Monoclinic ZnTiF6 from first principles

This crystal was derived from CdTiF6 (C2/m) by replacing Cd by Zn.

How was it computed?
The geometry is from PBEsol (our DFT code, 420 eV cutoff) under symmetry constraints. Single-point runs followed with the hybrid HSE06 (our DFT code). Values from the machine-learned potential PET-MAD-S 1.6 and r2SCAN (our DFT code) follow a separate relaxation.

Computing times, on virtual CPUs of a shared AMD EPYC server
Method | k-points | One run
PBEsol (our DFT code) | 5×5×5 | 17 s on 1 CPU
r2SCAN (our DFT code) | 5×5×5 | 22 s on 1 CPU
mBEEF (VASP) | 5×5×5 | not given
DD-RSH-CAM (our DFT code) | 3×3×3 | 36 s on 1 CPU
HSE06 (our DFT code) | 3×3×3 | 26 s on 1 CPU
HSE06+BSE (VASP) | 4×4×5 | not given
PET-MAD-S 1.6 | n/a | under 1 s on 1 CPU
One run is the wall time to compute the 8-atom cell from scratch, at fixed geometry with those k-points, plus any analysis of its bands, orbitals and charges, which differs between methods. One run of DD-RSH-CAM (our DFT code) leaves out the run for its permittivity. Semilocal runs correct the energies, forces and stresses of HSE06 (our DFT code) for a coarse k-mesh, and a single run's time leaves them out. The time of a method with +BSE in its name includes its semilocal bands and screening, but not the run whose gap it borrows.

The HSE06 k-mesh is coarse, which can put its gap about 0.05 eV off.

Where are the atoms?
data_ZnTiF6
_symmetry_space_group_name_H-M 'C2/m'
_symmetry_Int_Tables_number 12
_cell_length_a 9.326
_cell_length_b 5.487
_cell_length_c 5.384
_cell_angle_alpha 90
_cell_angle_beta 125.26
_cell_angle_gamma 90
loop_
_atom_site_label
_atom_site_fract_x
_atom_site_fract_y
_atom_site_fract_z
F1 0.2598 0 0.1881
F2 0.0359 0.2594 0.2957
Ti1 0 0.5 0.5
Zn1 0 0 0

Ti has 6 F at 1.87 Å; Zn has 6 F at 2.01 to 2.02 Å.

What is known of its stability?
At 0 K, PBEsol finds a vibration that is very soft or unstable.

What does the calculation predict?
Band gap (eV): PBEsol gives 4.37, HSE06 gives 6.67, r2SCAN gives 4.64
Formation energy (eV/atom): PBEsol gives −3.011, PET-MAD-S 1.6 gives −3.301, r2SCAN gives −3.282
Volume per atom (Å³): PBEsol gives 14.06, PET-MAD-S 1.6 gives 13.53, r2SCAN gives 13.63
Mean static permittivity: PBEsol gives 8.8, r2SCAN gives 8.2
Mean electronic permittivity: PBEsol gives 2.57, r2SCAN gives 2.46
Highest TO phonon at Γ (cm⁻¹): PBEsol gives 659, PET-MAD-S 1.6 gives 654, r2SCAN gives 667

In PBEsol the valence edge is mainly F p and Zn d; the conduction edge is mainly Ti d. The hybrid DD-RSH-CAM in our DFT code disagrees on the band gap, giving 11.17 eV. Excitons were added by the Bethe-Salpeter equation (HSE06+BSE, in VASP), on PBEsol bands moved rigidly to the gap of HSE06. In tests, such excitons' binding energies lay up to 35% above those of published calculations. The ions are held still. In a polar crystal their screening weakens the real binding, at times severalfold if it is well under 1 eV. The equation's k-mesh and limited bands can put its refractive index 5% off, or 10% near the absorption edge. HSE06's gap is often 1 to 3 eV too narrow in a wide-gap crystal, and about 1 eV in a thin film, which puts the excitons too low by as much, and an index up to 15% too high. In HSE06+BSE, the lowest direct exciton's binding energy is 2.64 eV, the lowest bright exciton's energy is 4.63 eV and the mean refractive index at 589 nm is 1.66. The binding energy counts from the smallest direct gap, and that exciton is dark or weak.